Relaxed structures: PtPb2

In PtPb2, one Pb atom in 16 was replaced by As, Ag or Bi. All runs used one cell of 24 atoms, in which the atoms and the lattice relaxed.

PtPb2 (I4/mcm), relaxed in r2SCAN:
{"group": "I4/mcm", "cell": {"a": 7.02, "c": 5.807}, "sites": [["Pb", "8h", 0.1611, 0.3389, 0.5], ["Pt", "4a", 0, 0, 0.25]]}

PtPb2 (I4/mcm), relaxed in r2SCAN+rVV10:
{"group": "I4/mcm", "cell": {"a": 6.971, "c": 5.774}, "sites": [["Pb", "8h", 0.1607, 0.3393, 0.5], ["Pt", "4a", 0, 0, 0.25]]}

As substituting for Pb in PtPb2 (I4/mcm), 1 in 16, relaxed in r2SCAN:
{"group": "Imm2", "cell": {"a": 9.772, "b": 11.632, "c": 9.925}, "sites": [["As", "2b", 0, 0.5, 0.336], ["Pb", "2a", 0, 0, 0.3384], ["Pb", "2a", 0, 0, 0.6652], ["Pb", "2b", 0, 0.5, 0.6483], ["Pb", "4c", 0.1607, 0.5, 0.9945], ["Pb", "4c", 0.1635, 0, 0.002], ["Pb", "4d", 0, 0.2466, 0.835], ["Pb", "4d", 0, 0.25, 0.1572], ["Pb", "8e", 0.1613, 0.2469, 0.5018], ["Pt", "8e", 0.2276, 0.3802, 0.2594], ["Pt", "8e", 0.2484, 0.3717, 0.7475]]}

As substituting for Pb in PtPb2 (I4/mcm), 1 in 16, relaxed in PBEsol:
{"group": "Imm2", "cell": {"a": 9.713, "b": 11.481, "c": 9.841}, "sites": [["As", "2b", 0, 0.5, 0.3335], ["Pb", "2a", 0, 0, 0.3396], ["Pb", "2a", 0, 0, 0.6646], ["Pb", "2b", 0, 0.5, 0.6457], ["Pb", "4c", 0.16, 0.5, 0.9973], ["Pb", "4c", 0.1623, 0, 0.0006], ["Pb", "4d", 0, 0.2483, 0.8364], ["Pb", "4d", 0, 0.2506, 0.158], ["Pb", "8e", 0.1607, 0.2476, 0.502], ["Pt", "8e", 0.2326, 0.3787, 0.2578], ["Pt", "8e", 0.2488, 0.3734, 0.7483]]}

As substituting for Pb in PtPb2 (I4/mcm), 1 in 16, relaxed in r2SCAN+rVV10:
{"group": "Imm2", "cell": {"a": 9.702, "b": 11.571, "c": 9.858}, "sites": [["As", "2b", 0, 0.5, 0.3356], ["Pb", "2a", 0, 0, 0.3388], ["Pb", "2a", 0, 0, 0.6638], ["Pb", "2b", 0, 0.5, 0.6473], ["Pb", "4c", 0.1604, 0.5, 0.9959], ["Pb", "4c", 0.1626, 0, 0.0015], ["Pb", "4d", 0, 0.2466, 0.8359], ["Pb", "4d", 0, 0.2503, 0.1572], ["Pb", "8e", 0.161, 0.2474, 0.5018], ["Pt", "8e", 0.2305, 0.3796, 0.2584], ["Pt", "8e", 0.2484, 0.3725, 0.7481]]}

Ag substituting for Pb in PtPb2 (I4/mcm), 1 in 16, relaxed in r2SCAN:
{"group": "Imm2", "cell": {"a": 10.017, "b": 11.532, "c": 9.722}, "sites": [["Ag", "2b", 0, 0.5, 0.3254], ["Pb", "2a", 0, 0, 0.3373], ["Pb", "2a", 0, 0, 0.665], ["Pb", "2b", 0, 0.5, 0.6377], ["Pb", "4c", 0.1592, 0.5, 0.0016], ["Pb", "4c", 0.1614, 0, 0.9998], ["Pb", "4d", 0, 0.2538, 0.8381], ["Pb", "4d", 0, 0.2579, 0.168], ["Pb", "8e", 0.1596, 0.2506, 0.5011], ["Pt", "8e", 0.245, 0.3765, 0.2532], ["Pt", "8e", 0.2472, 0.3759, 0.7507]]}

Ag substituting for Pb in PtPb2 (I4/mcm), 1 in 16, relaxed in PBEsol:
{"group": "Imm2", "cell": {"a": 9.916, "b": 11.399, "c": 9.67}, "sites": [["Ag", "2b", 0, 0.5, 0.3248], ["Pb", "2a", 0, 0, 0.338], ["Pb", "2a", 0, 0, 0.6642], ["Pb", "2b", 0, 0.5, 0.6355], ["Pb", "4c", 0.1588, 0.5, 0.0015], ["Pb", "4c", 0.1605, 0, 0.0002], ["Pb", "4d", 0, 0.2534, 0.839], ["Pb", "4d", 0, 0.2576, 0.1675], ["Pb", "8e", 0.1593, 0.2502, 0.5012], ["Pt", "8e", 0.2454, 0.3766, 0.2535], ["Pt", "8e", 0.2473, 0.3758, 0.7505]]}

Ag substituting for Pb in PtPb2 (I4/mcm), 1 in 16, relaxed in r2SCAN+rVV10:
{"group": "Imm2", "cell": {"a": 9.937, "b": 11.467, "c": 9.664}, "sites": [["Ag", "2b", 0, 0.5, 0.3256], ["Pb", "2a", 0, 0, 0.338], ["Pb", "2a", 0, 0, 0.6641], ["Pb", "2b", 0, 0.5, 0.6367], ["Pb", "4c", 0.1587, 0.5, 0.0023], ["Pb", "4c", 0.1608, 0, 0.9997], ["Pb", "4d", 0, 0.2536, 0.8388], ["Pb", "4d", 0, 0.2573, 0.1674], ["Pb", "8e", 0.1592, 0.2508, 0.5009], ["Pt", "8e", 0.2456, 0.3763, 0.2528], ["Pt", "8e", 0.2472, 0.376, 0.7511]]}

Bi substituting for Pb in PtPb2 (I4/mcm), 1 in 16, relaxed in r2SCAN:
{"group": "Imm2", "cell": {"a": 9.896, "b": 11.657, "c": 9.939}, "sites": [["Bi", "2b", 0, 0.5, 0.337], ["Pb", "2a", 0, 0, 0.3384], ["Pb", "2a", 0, 0, 0.6605], ["Pb", "2b", 0, 0.5, 0.6622], ["Pb", "4c", 0.1613, 0, 0.0004], ["Pb", "4c", 0.1617, 0.5, 0.9996], ["Pb", "4d", 0, 0.2496, 0.8385], ["Pb", "4d", 0, 0.2497, 0.1605], ["Pb", "8e", 0.1614, 0.2498, 0.5002], ["Pt", "8e", 0.2495, 0.3751, 0.2514], ["Pt", "8e", 0.2495, 0.1252, 0.2494]]}

Bi substituting for Pb in PtPb2 (I4/mcm), 1 in 16, relaxed in PBEsol:
{"group": "Imm2", "cell": {"a": 9.826, "b": 11.507, "c": 9.866}, "sites": [["Bi", "2b", 0, 0.5, 0.3379], ["Pb", "2a", 0, 0, 0.3392], ["Pb", "2a", 0, 0, 0.6603], ["Pb", "2b", 0, 0.5, 0.6618], ["Pb", "4c", 0.1607, 0, 0.0002], ["Pb", "4c", 0.1611, 0.5, 0.9999], ["Pb", "4d", 0, 0.2496, 0.1598], ["Pb", "4d", 0, 0.2499, 0.8391], ["Pb", "8e", 0.1607, 0.2498, 0.5], ["Pt", "8e", 0.2495, 0.3749, 0.2512], ["Pt", "8e", 0.2495, 0.125, 0.2495]]}

Bi substituting for Pb in PtPb2 (I4/mcm), 1 in 16, relaxed in r2SCAN+rVV10:
{"group": "Imm2", "cell": {"a": 9.82, "b": 11.595, "c": 9.875}, "sites": [["Bi", "2b", 0, 0.5, 0.3377], ["Pb", "2a", 0, 0, 0.3391], ["Pb", "2a", 0, 0, 0.6602], ["Pb", "2b", 0, 0.5, 0.6616], ["Pb", "4c", 0.1607, 0, 0.0003], ["Pb", "4c", 0.1613, 0.5, 0.9996], ["Pb", "4d", 0, 0.2496, 0.1599], ["Pb", "4d", 0, 0.2499, 0.8392], ["Pb", "8e", 0.161, 0.2497, 0.5001], ["Pt", "8e", 0.2496, 0.1251, 0.2492], ["Pt", "8e", 0.2498, 0.3749, 0.2515]]}
